Ag2TeO3 (Pma2)

Ag2TeO3 was built from Hg2TeO3 (Pma2) by replacing Hg by Ag.

The DFT code relaxed the cell in rVV10, with the DFT code's soft PAW datasets, plane waves to 420 eV, Gaussian smearing of 0.1 eV. That geometry also served for r2SCAN+rVV10.

Computing times, on virtual CPUs of a shared Intel Xeon (Granite Rapids) server
Method | k-points | One run
rVV10 | 3×6×10 | 2.9 min on 2 CPUs
r2SCAN+rVV10 | 3×6×10 | 2.6 min on 1 CPU
One run is the wall time to compute the 12-atom cell from scratch, at fixed geometry with those k-points, plus any analysis of its bands, orbitals and charges, which differs between methods.

An atom moved by 1.4 Å as the cell relaxed, so its bonds may not be those that it was built with. A machine-learned potential finds that this structure, once disturbed, distorts and gains at least 36 meV per atom. Spin-orbit coupling is left out of the properties listed below, though the crystal holds Te. The geometry comes from the rVV10 functional, which tends to make lattice constants too large, by up to about 3%.

The crystal is orthorhombic, Pma2 (No. 28), with a = 10.647 Å, b = 5.108 Å, c = 3.564 Å. Its sites are O 2c (1/4, 0.427, 0.568), 4d (0.6151, 0.201, 0.119); Te 2c (3/4, 0.197, 0.497); Ag 4d (0.0931, 0.283, 0.002). Te has 3 O at 1.94 to 1.97 Å.

Method | Band gap (eV) | Formation energy (eV/atom) | Volume per atom (Å³)
rVV10 | 1.51 | −0.602 | 16.15
r2SCAN+rVV10 | 1.81 | n/a | n/a

In rVV10 the gap is indirect; the valence edge is mainly O p and Ag d; the conduction edge is mainly Te p and O p.